Relaxed structures: HCl3

In HCl3, every Cl atom was replaced by F, Br or I. Each began in the structure of HCl3, and the atoms and the lattice relaxed within its symmetry.

HCl3 (P21/m), unstable to distortion according to a learned potential, relaxed in rev-vdW-DF2 (VASP) (doubtful):
{"group": "P2_1/m", "cell": {"a": 4.93, "b": 3.822, "c": 10.145, "beta": 102.99}, "sites": [["Cl", "2e", 0.1735, 0.25, 0.4232], ["Cl", "2e", 0.2275, 0.25, 0.9041], ["Cl", "2e", 0.4055, 0.25, 0.2827], ["H", "2e", 0.0405, 0.75, 0.1402]]}

HCl3 (P21/m), unstable to distortion according to a learned potential, relaxed in LDA (GPAW):
{"group": "P2_1/m", "cell": {"a": 4.628, "b": 3.556, "c": 9.615, "beta": 103.2}, "sites": [["Cl", "2e", 0.1693, 0.25, 0.427], ["Cl", "2e", 0.2296, 0.25, 0.9042], ["Cl", "2e", 0.4083, 0.25, 0.2761], ["H", "2e", 0.058, 0.75, 0.1499]]}

HCl3 (P21/m), unstable to distortion according to a learned potential, relaxed in r2SCAN+D3(BJ) (VASP):
{"group": "P2_1/m", "cell": {"a": 4.957, "b": 3.837, "c": 10.12, "beta": 103.33}, "sites": [["Cl", "2e", 0.1762, 0.25, 0.4203], ["Cl", "2e", 0.2232, 0.25, 0.9053], ["Cl", "2e", 0.4055, 0.25, 0.2829], ["H", "2e", 0.0423, 0.75, 0.1322]]}

HF3 (P21/m), unstable to distortion according to a learned potential, relaxed in rev-vdW-DF2 (VASP) (doubtful):
{"group": "P2_1/m", "cell": {"a": 3.481, "b": 3.21, "c": 8.602, "beta": 95.73}, "sites": [["F", "2e", 0.1871, 0.25, 0.4162], ["F", "2e", 0.1965, 0.25, 0.9037], ["F", "2e", 0.4144, 0.25, 0.2861], ["H", "2e", 0.0772, 0.75, 0.104]]}

HF3 (P21/m), unstable to distortion according to a learned potential, relaxed in r2SCAN+D3(BJ) (VASP) (doubtful: it relaxed to a cell whose proportions differ from the given one's by over 8%):
{"group": "P2_1/m", "cell": {"a": 3.59, "b": 3.097, "c": 7.985, "beta": 98.79}, "sites": [["F", "2e", 0.1833, 0.25, 0.9025], ["F", "2e", 0.189, 0.25, 0.4146], ["F", "2e", 0.4255, 0.25, 0.288], ["H", "2e", 0.0792, 0.75, 0.1012]]}

HF3 (P21/m), unstable to distortion according to a learned potential, relaxed in LDA (SIESTA) (doubtful: it relaxed to a cell whose proportions differ from the given one's by over 8%):
{"group": "P2_1/m", "cell": {"a": 3.416, "b": 2.893, "c": 7.539, "beta": 98.7}, "sites": [["F", "2e", 0.1769, 0.25, 0.4179], ["F", "2e", 0.2016, 0.25, 0.9062], ["F", "2e", 0.4168, 0.25, 0.2795], ["H", "2e", 0.0839, 0.75, 0.1025]]}

HBr3 (P21/m), unstable to distortion according to a learned potential, relaxed in rev-vdW-DF2 (VASP):
{"group": "P2_1/m", "cell": {"a": 5.224, "b": 4.016, "c": 10.925, "beta": 103.05}, "sites": [["Br", "2e", 0.1567, 0.25, 0.4301], ["Br", "2e", 0.2362, 0.25, 0.9035], ["Br", "2e", 0.411, 0.25, 0.2771], ["H", "2e", 0.0408, 0.75, 0.1569]]}

HBr3 (P21/m), unstable to distortion according to a learned potential, relaxed in r2SCAN+D3(BJ) (VASP):
{"group": "P2_1/m", "cell": {"a": 5.284, "b": 4.058, "c": 10.902, "beta": 103.49}, "sites": [["Br", "2e", 0.159, 0.25, 0.426], ["Br", "2e", 0.2337, 0.25, 0.9044], ["Br", "2e", 0.4098, 0.25, 0.2783], ["H", "2e", 0.0403, 0.75, 0.1493]]}

HBr3 (P21/m), unstable to distortion according to a learned potential, relaxed in LDA (SIESTA):
{"group": "P2_1/m", "cell": {"a": 4.93, "b": 3.784, "c": 10.575, "beta": 103.24}, "sites": [["Br", "2e", 0.1449, 0.75, 0.7306], ["Br", "2e", 0.2741, 0.25, 0.4342], ["Br", "2e", 0.3292, 0.75, 0.0962], ["H", "2e", 0.1023, 0.75, 0.1681]]}

HI3 (P21/m), unstable to distortion according to a learned potential, relaxed in LDA (GPAW):
{"group": "P2_1/m", "cell": {"a": 5.492, "b": 4.159, "c": 11.459, "beta": 102.25}, "sites": [["H", "2e", 0.0962, 0.75, 0.1688], ["I", "2e", 0.1574, 0.75, 0.7358], ["I", "2e", 0.2746, 0.25, 0.4355], ["I", "2e", 0.3267, 0.75, 0.0943]]}

HI3 (P21/m), unstable to distortion according to a learned potential, relaxed in r2SCAN+D3(BJ) (VASP):
{"group": "P2_1/m", "cell": {"a": 5.841, "b": 4.428, "c": 11.958, "beta": 103.2}, "sites": [["H", "2e", 0.1082, 0.75, 0.1573], ["I", "2e", 0.1438, 0.75, 0.7262], ["I", "2e", 0.2729, 0.25, 0.4291], ["I", "2e", 0.3289, 0.75, 0.0957]]}
